Relaxed structures: BiSbSeTe2

In a sheet of BiSbSeTe2, every Bi atom was replaced by Sc, As or In. Each began in the structure of BiSbSeTe2, and the atoms and the in-plane lattice relaxed within its symmetry.

A sheet of AsSbSeTe2, relaxed in PBE (GPAW):
5
Lattice="4.0972 0 0 -2.0486 3.5483 0 0 0 19.642" pbc="T T F"
Te 2.049 1.183 6.263
Sb 0 0 8.065
Se 0 2.366 9.906
As 2.049 1.183 11.569
Te 0 0 13.132

A sheet of InSbSeTe2, held on the lattice of BiSbSeTe2, relaxed in PBE (GPAW):
5
Lattice="4.2766 0 0 -2.1383 3.7036 0 0 0 20.1269" pbc="T T F"
Te 2.138 1.235 6.59
Sb 0 0 8.297
Se 0 2.469 10.065
In 2.138 1.235 11.852
Te 0 0 13.331
